Crystal record: HfTiSe4 (P-4m2)

This crystal was modelled from HfTiS4 (P-4m2; itself made from HfO2 by substitution) by replacing S by Se.

VASP relaxed the cell in PBE, with PBE PAW potentials (Ti_sv, Se, Hf_pv), a 520 eV cutoff, Gaussian smearing of 0.1 eV. A copy was also relaxed with the machine-learned potential MACE-MPA-0.

Computing times, on virtual CPUs of a shared server
Method | k-points | One run
PBE (VASP) | 10×10×7 | 4.4 min on 1 CPU
MACE-MPA-0 | n/a | under 1 s on 1 CPU
One run is the wall time to compute the 6-atom cell from scratch, at fixed geometry with those k-points, plus any analysis of its bands, orbitals and charges, which differs between methods.

A machine-learned potential finds that this structure, once disturbed, distorts and gains at least 218 meV per atom. The density of states is a broadened average over interpolated bands, and can be 20% or more from the value at the Fermi level itself. A review of the runs doubts the density of states from PBE (VASP), as the average over energy may be far from the value at the Fermi level itself, and can even change the other way. A review of the runs doubts the band gap from PBE (VASP), as a threshold in the analysis may have set a very small gap to zero, or decided whether a gap counts as direct.

The crystal is tetragonal (P-4m2). Its primitive cell in POSCAR format:
HfTiSe4
1.0
4.5423 0 0
0 4.5423 0
0 0 6.6222
Se Ti Hf
4 1 1
Direct
0 0.5 0.7064
0.5 0 0.8076
0.5 0 0.2936
0 0.5 0.1924
0 0 0
0.5 0.5 0.5

Method | Formation energy (eV/atom) | Volume per atom (Å³) | Density of states at E_F (states/eV per atom)
PBE | −0.876 | 22.77 | 0.04
MACE-MPA-0 | −0.860 | 22.81 | n/a

It has no band gap in PBE, and the states at the Fermi level are mainly Ti d and Se p.

At 0 K, MACE-MPA-0 finds it unstable, with imaginary vibration at the zone centre (down to 54i cm⁻¹).